Relaxed structures: Mn4Fe2GeSi

In Mn4Fe2GeSi, one Ge atom in 4 was replaced by Ga or As. All runs used one cell of 32 atoms, in which the atoms and the lattice relaxed.

Ga substituting for Ge in Mn4Fe2GeSi (P-4m2), 1 in 4, spin-polarized, relaxed in PBEsol (doubtful):
{"group": "I-4m2", "cell": {"a": 7.891, "c": 11.191}, "sites": [["Fe", "8i", 0, 0.2492, 0.6269], ["Fe", "8i", 0, 0.2518, 0.1284], ["Ga", "2a", 0, 0, 0], ["Ge", "2b", 0, 0, 0.5], ["Ge", "4f", 0, 0.5, 0.0001], ["Mn", "2c", 0, 0.5, 0.25], ["Mn", "2d", 0, 0.5, 0.75], ["Mn", "4e", 0, 0, 0.2489], ["Mn", "8g", 0.2487, 0.2487, 0], ["Mn", "8i", 0, 0.2494, 0.3731], ["Mn", "8i", 0, 0.2513, 0.8719], ["Si", "8h", 0.2498, 0.2502, 0.25]]}

Ga substituting for Ge in Mn4Fe2GeSi (P-4m2), 1 in 4, spin-polarized, relaxed in r2SCAN (doubtful):
{"group": "I-4m2", "cell": {"a": 8.181, "c": 11.767}, "sites": [["Fe", "8i", 0, 0.2494, 0.6292], ["Fe", "8i", 0, 0.2551, 0.1321], ["Ga", "2a", 0, 0, 0], ["Ge", "2b", 0, 0, 0.5], ["Ge", "4f", 0, 0.5, 0.5024], ["Mn", "2c", 0, 0.5, 0.25], ["Mn", "2d", 0, 0.5, 0.75], ["Mn", "4e", 0, 0, 0.2511], ["Mn", "8g", 0.2482, 0.2482, 0.5], ["Mn", "8i", 0, 0.248, 0.8726], ["Mn", "8i", 0, 0.2551, 0.3683], ["Si", "8h", 0.2465, 0.2535, 0.75]]}

As substituting for Ge in Mn4Fe2GeSi (P-4m2), 1 in 4, spin-polarized, relaxed in PBEsol (doubtful):
{"group": "I-4m2", "cell": {"a": 7.888, "c": 11.173}, "sites": [["As", "2a", 0, 0, 0], ["Fe", "8i", 0, 0.2483, 0.1265], ["Fe", "8i", 0, 0.2509, 0.628], ["Ge", "2b", 0, 0, 0.5], ["Ge", "4f", 0, 0.5, 0.5002], ["Mn", "2c", 0, 0.5, 0.25], ["Mn", "2d", 0, 0.5, 0.75], ["Mn", "4e", 0, 0, 0.2514], ["Mn", "8g", 0.2485, 0.2485, 0.5], ["Mn", "8i", 0, 0.2479, 0.8738], ["Mn", "8i", 0, 0.2505, 0.3724], ["Si", "8h", 0.2498, 0.2502, 0.75]]}

As substituting for Ge in Mn4Fe2GeSi (P-4m2), 1 in 4, spin-polarized, relaxed in r2SCAN (doubtful):
{"group": "I-4m2", "cell": {"a": 8.199, "c": 11.739}, "sites": [["As", "2a", 0, 0, 0], ["Fe", "8i", 0, 0.2493, 0.1293], ["Fe", "8i", 0, 0.2511, 0.6302], ["Ge", "2b", 0, 0, 0.5], ["Ge", "4f", 0, 0.5, 0.5], ["Mn", "2c", 0, 0.5, 0.25], ["Mn", "2d", 0, 0.5, 0.75], ["Mn", "4e", 0, 0, 0.2511], ["Mn", "8g", 0.249, 0.249, 0.5], ["Mn", "8i", 0, 0.2504, 0.371], ["Mn", "8i", 0, 0.2504, 0.8708], ["Si", "8h", 0.25, 0.25, 0.25]]}
